Relaxed structures: Ga6P4AsSb

In Ga6P4AsSb, one As atom in 4 was replaced by Si, S or Te. All runs used one cell of 48 atoms, in which the atoms and the lattice relaxed.

Ga6P4AsSb (Pm), relaxed in r2SCAN:
{"group": "Pm", "cell": {"a": 6.859, "b": 3.959, "c": 9.714, "beta": 90.0}, "sites": [["As", "1a", 0.6668, 0, 0.5835], ["Ga", "1a", 0.3473, 0, 0.6842], ["Ga", "1a", 0.6661, 0, 0.3277], ["Ga", "1a", 0.9975, 0, 0.996], ["Ga", "1b", 0.1666, 0.5, 0.3134], ["Ga", "1b", 0.5024, 0.5, 0.0038], ["Ga", "1b", 0.8205, 0.5, 0.6768], ["P", "1a", 0.336, 0, 0.9264], ["P", "1a", 0.9969, 0, 0.2403], ["P", "1b", 0.5026, 0.5, 0.2471], ["P", "1b", 0.8302, 0.5, 0.9193], ["Sb", "1b", 0.167, 0.5, 0.5816]]}

Ga6P4AsSb (Pm), relaxed in PBEsol:
{"group": "Pm", "cell": {"a": 6.841, "b": 3.948, "c": 9.691, "beta": 90.0}, "sites": [["As", "1a", 0.6669, 0, 0.4168], ["Ga", "1a", 0.3473, 0, 0.3153], ["Ga", "1a", 0.6661, 0, 0.6724], ["Ga", "1a", 0.9974, 0, 0.0041], ["Ga", "1b", 0.1666, 0.5, 0.687], ["Ga", "1b", 0.5024, 0.5, 0.9962], ["Ga", "1b", 0.8205, 0.5, 0.323], ["P", "1a", 0.3359, 0, 0.0731], ["P", "1a", 0.9967, 0, 0.7597], ["P", "1b", 0.5027, 0.5, 0.7529], ["P", "1b", 0.8303, 0.5, 0.0806], ["Sb", "1b", 0.167, 0.5, 0.4188]]}

Ga6P4AsSb (Pm), relaxed in r2SCAN+D4:
{"group": "Pm", "cell": {"a": 6.831, "b": 3.942, "c": 9.675, "beta": 90.0}, "sites": [["As", "1a", 0.6669, 0, 0.5833], ["Ga", "1a", 0.3474, 0, 0.6844], ["Ga", "1a", 0.6662, 0, 0.3277], ["Ga", "1a", 0.9974, 0, 0.9959], ["Ga", "1b", 0.1666, 0.5, 0.3132], ["Ga", "1b", 0.5024, 0.5, 0.0039], ["Ga", "1b", 0.8205, 0.5, 0.6768], ["P", "1a", 0.336, 0, 0.9266], ["P", "1a", 0.9967, 0, 0.2403], ["P", "1b", 0.5027, 0.5, 0.2472], ["P", "1b", 0.8302, 0.5, 0.9193], ["Sb", "1b", 0.167, 0.5, 0.5814]]}

Si substituting for As in Ga6P4AsSb (Pm), 1 in 4, relaxed in r2SCAN:
48
Lattice="6.8354 7.889 0.0015 6.8354 -7.889 0.0015 -6.8374 0 -9.7542" pbc="T T T"
Ga 0.015 -3.944 -9.72
Ga 0.013 0 -9.723
Ga 6.857 0 -9.713
Ga 0.015 3.944 -9.72
P 1.153 -5.909 -8.968
P -2.3 -3.938 -9.029
P 1.157 -1.971 -8.963
P -2.294 0 -9.041
P 4.539 0 -9.029
P 1.157 1.971 -8.963
P -2.3 3.938 -9.029
P 1.153 5.909 -8.968
Ga 4.446 -3.957 -6.68
Ga -2.471 0 -6.702
Ga 4.471 0 -6.679
Ga 4.446 3.957 -6.68
Ga 1.278 -5.973 -6.615
Ga 1.228 -1.971 -6.612
Ga 1.228 1.971 -6.612
Ga 1.278 5.973 -6.615
As 2.259 -3.951 -5.681
Sb 5.723 -1.986 -5.668
Sb -1.147 -1.943 -5.661
As 2.282 0 -5.68
Si 9.101 0 -5.661
Sb -1.147 1.943 -5.661
Sb 5.723 1.986 -5.668
As 2.259 3.951 -5.681
Ga 9.119 0 -3.255
Ga 2.286 -3.953 -3.186
Ga 2.279 0 -3.186
Ga 2.286 3.953 -3.186
Ga 5.702 -1.961 -3.053
Ga 5.702 1.961 -3.053
Ga 5.687 -5.914 -3.043
Ga 5.687 5.914 -3.043
P 3.4 -1.974 -2.411
P 10.23 -1.965 -2.389
P 3.4 1.974 -2.411
P 10.23 1.965 -2.389
P 6.855 -3.94 -2.341
P 0.017 0 -2.338
P 6.87 0 -2.332
P 6.855 3.94 -2.341
Ga 3.395 -1.968 -0.045
Ga 10.239 -1.976 -0.034
Ga 3.395 1.968 -0.045
Ga 10.239 1.976 -0.034

Si substituting for As in Ga6P4AsSb (Pm), 1 in 4, relaxed in PBEsol:
48
Lattice="6.8144 7.8652 0.002 6.8144 -7.8652 0.002 -6.8171 0 -9.7359" pbc="T T T"
Ga 0.013 -3.931 -9.701
Ga 0.013 0 -9.702
Ga 6.836 0 -9.694
Ga 0.013 3.931 -9.701
P 1.149 -5.891 -8.954
P -2.293 -3.925 -9.014
P -2.288 0 -9.029
P 4.525 0 -9.014
P -2.293 3.925 -9.014
P 1.149 5.891 -8.954
P 1.153 -1.966 -8.947
P 1.153 1.966 -8.947
Ga 4.431 -3.947 -6.668
Ga -2.472 0 -6.697
Ga 4.459 0 -6.668
Ga 4.431 3.947 -6.668
Ga 1.277 -5.957 -6.609
Ga 1.224 -1.965 -6.602
Ga 1.224 1.965 -6.602
Ga 1.277 5.957 -6.609
As 2.247 -3.942 -5.666
Sb 5.709 -1.982 -5.654
As 2.275 0 -5.665
Sb 5.709 1.982 -5.654
As 2.247 3.942 -5.666
Sb -1.145 -1.933 -5.646
Si 9.068 0 -5.639
Sb -1.145 1.933 -5.646
Ga 2.279 -3.942 -3.179
Ga 2.272 0 -3.178
Ga 9.092 0 -3.241
Ga 2.279 3.942 -3.179
Ga 5.669 -5.896 -3.034
Ga 5.686 -1.955 -3.045
Ga 5.686 1.955 -3.045
Ga 5.669 5.896 -3.034
P 3.39 -1.968 -2.408
P 10.197 -1.958 -2.383
P 3.39 1.968 -2.408
P 10.197 1.958 -2.383
P 6.835 -3.928 -2.335
P 0.018 0 -2.333
P 6.851 0 -2.326
P 6.835 3.928 -2.335
Ga 3.385 -1.962 -0.048
Ga 10.208 -1.971 -0.032
Ga 3.385 1.962 -0.048
Ga 10.208 1.971 -0.032

Si substituting for As in Ga6P4AsSb (Pm), 1 in 4, relaxed in r2SCAN+D4:
48
Lattice="6.806 7.8557 0.0015 6.806 -7.8557 0.0015 -6.8081 0 -9.717" pbc="T T T"
Ga 0.015 -3.927 -9.683
Ga 0.014 0 -9.684
Ga 6.828 0 -9.676
Ga 0.015 3.927 -9.683
P -2.29 -3.921 -8.996
P -2.284 0 -9.01
P 4.52 0 -8.996
P -2.29 3.921 -8.996
P 1.148 -5.884 -8.935
P 1.152 -1.963 -8.929
P 1.152 1.963 -8.929
P 1.148 5.884 -8.935
Ga 4.427 -3.94 -6.656
Ga -2.464 0 -6.681
Ga 4.452 0 -6.655
Ga 4.427 3.94 -6.656
Ga 1.274 -5.947 -6.591
Ga 1.222 -1.962 -6.587
Ga 1.222 1.962 -6.587
Ga 1.274 5.947 -6.591
As 2.248 -3.935 -5.658
As 2.272 0 -5.656
As 2.248 3.935 -5.658
Sb 5.7 -1.978 -5.645
Sb -1.144 -1.933 -5.637
Si 9.06 0 -5.635
Sb -1.144 1.933 -5.637
Sb 5.7 1.978 -5.645
Ga 2.276 -3.937 -3.175
Ga 2.269 0 -3.174
Ga 9.08 0 -3.24
Ga 2.276 3.937 -3.175
Ga 5.663 -5.889 -3.029
Ga 5.679 -1.953 -3.04
Ga 5.679 1.953 -3.04
Ga 5.663 5.889 -3.029
P 3.386 -1.966 -2.403
P 10.185 -1.956 -2.38
P 3.386 1.966 -2.403
P 10.185 1.956 -2.38
P 6.826 -3.924 -2.332
P 0.018 0 -2.328
P 6.842 0 -2.322
P 6.826 3.924 -2.332
Ga 3.381 -1.96 -0.047
Ga 10.195 -1.968 -0.033
Ga 3.381 1.96 -0.047
Ga 10.195 1.968 -0.033

S substituting for As in Ga6P4AsSb (Pm), 1 in 4, relaxed in r2SCAN:
48
Lattice="6.844 7.9401 -0.0162 6.844 -7.9401 -0.0162 -6.8209 0 -9.702" pbc="T T T"
Ga 0.043 -3.972 -9.671
Ga 0.039 0 -9.664
Ga 6.885 0 -9.695
Ga 0.043 3.972 -9.671
P -2.278 -3.978 -9.008
P -2.297 0 -9.008
P 4.564 0 -9.023
P -2.278 3.978 -9.008
P 1.196 -5.967 -8.942
P 1.178 -1.985 -8.942
P 1.178 1.985 -8.942
P 1.196 5.967 -8.942
Ga 4.509 -3.941 -6.674
Ga -2.377 0 -6.669
Ga 4.477 0 -6.673
Ga 4.509 3.941 -6.674
Ga 1.263 -5.939 -6.598
Ga 1.223 -1.98 -6.588
Ga 1.223 1.98 -6.588
Ga 1.263 5.939 -6.598
As 2.313 -3.964 -5.674
As 2.29 0 -5.676
S 9.142 0 -5.735
As 2.313 3.964 -5.674
Sb -1.164 -1.987 -5.641
Sb 5.743 -1.957 -5.649
Sb -1.164 1.987 -5.641
Sb 5.743 1.957 -5.649
Ga 2.289 -3.968 -3.182
Ga 2.296 0 -3.183
Ga 2.289 3.968 -3.182
Ga 9.11 0 -3.129
Ga 5.712 -5.963 -3.046
Ga 5.711 -1.996 -3.036
Ga 5.711 1.996 -3.036
Ga 5.712 5.963 -3.046
P 3.409 -1.988 -2.414
P 10.25 -1.985 -2.437
P 3.409 1.988 -2.414
P 10.25 1.985 -2.437
P 6.87 -3.978 -2.349
P 0.029 0 -2.334
P 6.845 0 -2.338
P 6.87 3.978 -2.349
Ga 3.415 -1.992 -0.052
Ga 10.244 -1.976 -0.065
Ga 3.415 1.992 -0.052
Ga 10.244 1.976 -0.065

S substituting for As in Ga6P4AsSb (Pm), 1 in 4, relaxed in PBEsol:
48
Lattice="6.8257 7.9167 -0.0151 6.8257 -7.9167 -0.0151 -6.8042 0 -9.6784" pbc="T T T"
Ga 6.866 0 -9.667
Ga 0.042 -3.963 -9.644
Ga 0.038 0 -9.638
Ga 0.042 3.963 -9.644
P -2.274 -3.969 -8.992
P -2.292 0 -8.99
P 4.551 0 -9.006
P -2.274 3.969 -8.992
P 1.192 -5.95 -8.918
P 1.172 -1.979 -8.92
P 1.172 1.979 -8.92
P 1.192 5.95 -8.918
Ga 4.499 -3.925 -6.663
Ga -2.378 0 -6.653
Ga 4.461 0 -6.661
Ga 4.499 3.925 -6.663
Ga 1.264 -5.926 -6.578
Ga 1.215 -1.974 -6.573
Ga 1.215 1.974 -6.573
Ga 1.264 5.926 -6.578
As 2.308 -3.949 -5.657
As 2.28 0 -5.657
S 9.114 0 -5.704
As 2.308 3.949 -5.657
Sb -1.165 -1.981 -5.624
Sb 5.729 -1.948 -5.629
Sb 5.729 1.948 -5.629
Sb -1.165 1.981 -5.624
Ga 2.282 -3.955 -3.173
Ga 2.289 0 -3.173
Ga 2.282 3.955 -3.173
Ga 9.086 0 -3.131
Ga 5.697 -5.945 -3.034
Ga 5.695 -1.991 -3.023
Ga 5.695 1.991 -3.023
Ga 5.697 5.945 -3.034
P 3.398 -1.982 -2.408
P 10.221 -1.979 -2.433
P 3.398 1.982 -2.408
P 10.221 1.979 -2.433
P 6.853 -3.967 -2.341
P 0.03 0 -2.328
P 6.828 0 -2.332
P 6.853 3.967 -2.341
Ga 3.405 -1.987 -0.051
Ga 10.214 -1.969 -0.067
Ga 3.405 1.987 -0.051
Ga 10.214 1.969 -0.067

S substituting for As in Ga6P4AsSb (Pm), 1 in 4, relaxed in r2SCAN+D4:
48
Lattice="6.8124 7.9093 -0.0192 6.8124 -7.9093 -0.0192 -6.7851 0 -9.6562" pbc="T T T"
Ga 6.858 0 -9.654
Ga 0.049 -3.958 -9.626
Ga 0.044 0 -9.621
Ga 0.049 3.958 -9.626
P -2.264 -3.965 -8.972
P -2.282 0 -8.969
P 4.547 0 -8.989
P -2.264 3.965 -8.972
P 1.196 -5.945 -8.901
P 1.176 -1.977 -8.904
P 1.176 1.977 -8.904
P 1.196 5.945 -8.901
Ga 4.49 -3.923 -6.651
Ga 4.49 3.923 -6.651
Ga 1.263 -5.917 -6.566
Ga 1.22 -1.972 -6.56
Ga -2.363 0 -6.638
Ga 4.459 0 -6.648
Ga 1.22 1.972 -6.56
Ga 1.263 5.917 -6.566
As 2.281 0 -5.65
S 9.103 0 -5.704
As 2.306 -3.947 -5.648
Sb -1.157 -1.981 -5.614
Sb 5.72 -1.949 -5.623
Sb 5.72 1.949 -5.623
Sb -1.157 1.981 -5.614
As 2.306 3.947 -5.648
Ga 2.279 -3.952 -3.169
Ga 2.287 0 -3.17
Ga 2.279 3.952 -3.169
Ga 9.066 0 -3.128
Ga 5.687 -5.939 -3.032
Ga 5.686 -1.989 -3.022
Ga 5.686 1.989 -3.022
Ga 5.687 5.939 -3.032
P 3.393 -1.98 -2.406
P 10.201 -1.976 -2.436
P 3.393 1.98 -2.406
P 10.201 1.976 -2.436
P 6.84 -3.964 -2.341
P 0.031 0 -2.324
P 6.814 0 -2.332
P 6.84 3.964 -2.341
Ga 3.4 -1.984 -0.053
Ga 10.196 -1.967 -0.073
Ga 3.4 1.984 -0.053
Ga 10.196 1.967 -0.073

Te substituting for As in Ga6P4AsSb (Pm), 1 in 4, relaxed in r2SCAN:
48
Lattice="6.8746 7.9916 -0.0178 6.8746 -7.9916 -0.0178 -6.8494 0 -9.7404" pbc="T T T"
Ga 0.039 -3.979 -9.735
Ga 0.053 0 -9.713
Ga 6.907 0 -9.738
Ga 0.039 3.979 -9.735
P -2.284 0 -9.082
P 4.583 0 -9.06
P 1.183 -5.981 -9.023
P -2.284 -3.99 -9.036
P 1.191 -1.997 -8.977
P 1.191 1.997 -8.977
P -2.284 3.99 -9.036
P 1.183 5.981 -9.023
Ga -2.176 0 -6.754
Ga 1.157 -5.813 -6.692
Ga 4.504 -4.007 -6.702
Ga 4.502 0 -6.709
Ga 4.504 4.007 -6.702
Ga 1.157 5.813 -6.692
Ga 1.268 -1.985 -6.616
Ga 1.268 1.985 -6.616
As 2.322 -3.966 -5.692
Sb -1.109 -2.025 -5.656
Sb 5.707 -1.999 -5.683
As 2.314 0 -5.7
Te 9.178 0 -5.713
Sb -1.109 2.025 -5.656
Sb 5.707 1.999 -5.683
As 2.322 3.966 -5.692
Ga 2.294 -3.99 -3.185
Ga 2.307 0 -3.195
Ga 2.294 3.99 -3.185
Ga 5.735 -2.009 -3.06
Ga 5.735 2.009 -3.06
Ga 5.741 -6.006 -3.049
Ga 9.173 0 -2.978
Ga 5.741 6.006 -3.049
P 6.89 -3.998 -2.371
P 3.422 -1.997 -2.425
P 10.306 -2.02 -2.41
P 3.422 1.997 -2.425
P 10.306 2.02 -2.41
P 6.89 3.998 -2.371
P 0.028 0 -2.34
P 6.867 0 -2.345
Ga 3.43 -2.01 -0.055
Ga 3.43 2.01 -0.055
Ga 10.303 -2.007 -0.04
Ga 10.303 2.007 -0.04

Te substituting for As in Ga6P4AsSb (Pm), 1 in 4, relaxed in PBEsol:
48
Lattice="6.8543 7.9672 -0.017 6.8543 -7.9672 -0.017 -6.8301 0 -9.7166" pbc="T T T"
Ga 0.039 -3.968 -9.708
Ga 0.053 0 -9.687
Ga 6.886 0 -9.71
Ga 0.039 3.968 -9.708
P -2.279 0 -9.065
P 1.179 -5.964 -9.002
P -2.277 -3.979 -9.019
P 1.185 -1.991 -8.956
P 4.568 0 -9.044
P 1.185 1.991 -8.956
P -2.277 3.979 -9.019
P 1.179 5.964 -9.002
Ga 1.153 -5.797 -6.675
Ga 4.492 -3.993 -6.691
Ga -2.169 0 -6.74
Ga 4.487 0 -6.699
Ga 4.492 3.993 -6.691
Ga 1.153 5.797 -6.675
Ga 1.264 -1.98 -6.601
Ga 1.264 1.98 -6.601
As 2.317 -3.953 -5.672
Sb 5.688 -1.991 -5.663
As 2.305 0 -5.681
Te 9.15 0 -5.694
Sb 5.688 1.991 -5.663
As 2.317 3.953 -5.672
Sb -1.107 -2.021 -5.636
Sb -1.107 2.021 -5.636
Ga 2.287 -3.978 -3.175
Ga 2.299 0 -3.185
Ga 2.287 3.978 -3.175
Ga 5.724 -5.988 -3.037
Ga 5.717 -2.004 -3.047
Ga 9.144 0 -2.972
Ga 5.717 2.004 -3.047
Ga 5.724 5.988 -3.037
P 6.87 -3.986 -2.365
P 3.41 -1.991 -2.42
P 10.275 -2.015 -2.405
P 3.41 1.991 -2.42
P 10.275 2.015 -2.405
P 6.87 3.986 -2.365
P 0.029 0 -2.333
P 6.844 0 -2.338
Ga 3.419 -2.003 -0.055
Ga 3.419 2.003 -0.055
Ga 10.271 -2.001 -0.04
Ga 10.271 2.001 -0.04

Te substituting for As in Ga6P4AsSb (Pm), 1 in 4, relaxed in r2SCAN+D4:
48
Lattice="6.8458 7.9574 -0.0184 6.8458 -7.9574 -0.0184 -6.8197 0 -9.6995" pbc="T T T"
Ga 0.04 -3.962 -9.694
Ga 0.054 0 -9.672
Ga 6.879 0 -9.697
Ga 0.04 3.962 -9.694
P 1.179 -5.956 -8.986
P -2.273 -3.973 -9.001
P -2.274 0 -9.047
P 4.564 0 -9.027
P -2.273 3.973 -9.001
P 1.179 5.956 -8.986
P 1.186 -1.989 -8.941
P 1.186 1.989 -8.941
Ga 1.154 -5.789 -6.665
Ga 4.486 -3.989 -6.677
Ga -2.166 0 -6.728
Ga 4.483 0 -6.685
Ga 4.486 3.989 -6.677
Ga 1.154 5.789 -6.665
Ga 1.264 -1.977 -6.589
Ga 1.264 1.977 -6.589
As 2.314 -3.949 -5.666
Sb 5.683 -1.99 -5.658
As 2.304 0 -5.674
Te 9.14 0 -5.688
Sb 5.683 1.99 -5.658
As 2.314 3.949 -5.666
Sb -1.104 -2.016 -5.629
Sb -1.104 2.016 -5.629
Ga 2.284 -3.973 -3.172
Ga 2.297 0 -3.182
Ga 2.284 3.973 -3.172
Ga 5.718 -5.981 -3.035
Ga 5.711 -2.001 -3.046
Ga 9.134 0 -2.968
Ga 5.711 2.001 -3.046
Ga 5.718 5.981 -3.035
P 6.862 -3.981 -2.362
P 3.407 -1.989 -2.417
P 10.263 -2.012 -2.403
P 3.407 1.989 -2.417
P 10.263 2.012 -2.403
P 6.862 3.981 -2.362
P 0.03 0 -2.33
P 6.839 0 -2.336
Ga 3.415 -2.001 -0.056
Ga 3.415 2.001 -0.056
Ga 10.259 -1.999 -0.042
Ga 10.259 1.999 -0.042
